Relaxed structures: Si5Ge3

In Si5Ge3, one Si atom in 40 (next to 4 Si) was replaced by As or Sb. All runs used one cell of 64 atoms, in which the atoms and the lattice relaxed.

As substituting for Si (next to 4 Si) in Si5Ge3 (P-43m), 1 in 40, relaxed in PBE:
{"group": "P-43m", "cell": {"a": 11.131}, "sites": [["As", "1a", 0, 0, 0], ["Ge", "12i", 0.0016, 0.2509, 0.2509], ["Ge", "12i", 0.2502, 0.2502, 0.5], ["Si", "1b", 0.5, 0.5, 0.5], ["Si", "3c", 0, 0.5, 0.5], ["Si", "3d", 0, 0, 0.5], ["Si", "4e", 0.1274, 0.1274, 0.8726], ["Si", "4e", 0.3767, 0.3767, 0.3767], ["Si", "12i", 0.1234, 0.1234, 0.3775], ["Si", "12i", 0.1238, 0.3768, 0.6232]]}

Sb substituting for Si (next to 4 Si) in Si5Ge3 (P-43m), 1 in 40, relaxed in PBE:
{"group": "P-43m", "cell": {"a": 11.16}, "sites": [["Ge", "12i", 0.0014, 0.2531, 0.2531], ["Ge", "12i", 0.2503, 0.2503, 0.4999], ["Sb", "1a", 0, 0, 0], ["Si", "1b", 0.5, 0.5, 0.5], ["Si", "3c", 0, 0.5, 0.5], ["Si", "3d", 0, 0, 0.5], ["Si", "4e", 0.1341, 0.1341, 0.8659], ["Si", "4e", 0.3768, 0.3768, 0.3768], ["Si", "12i", 0.1233, 0.1233, 0.3775], ["Si", "12i", 0.1238, 0.3779, 0.6221]]}
